Relaxed structures: In4Al2N3As3

In In4Al2N3As3, every In atom was replaced by Ga or Sb. Each began in the structure of In4Al2N3As3, and the atoms and the lattice relaxed within its symmetry.

Sb4Al2N3As3 (P3m1), held on the lattice of In4Al2N3As3, relaxed in PBEsol (VASP):
{"group": "P3m1", "cell": {"a": 3.767, "c": 18.961}, "sites": [["Al", "1a", 0, 0, 0.1027], ["Al", "1a", 0, 0, 0.5055], ["As", "1a", 0, 0, 0.2319], ["As", "1a", 0, 0, 0.6323], ["As", "1c", "2/3", "1/3", 0.4616], ["N", "1a", 0, 0, 0.9994], ["N", "1c", "2/3", "1/3", 0.0999], ["N", "1c", "2/3", "1/3", 0.8782], ["Sb", "1a", 0, 0, 0.8376], ["Sb", "1c", "2/3", "1/3", 0.3102], ["Sb", "1c", "2/3", "1/3", 0.7126], ["Sb", "1c", "2/3", "1/3", 0.9882]]}
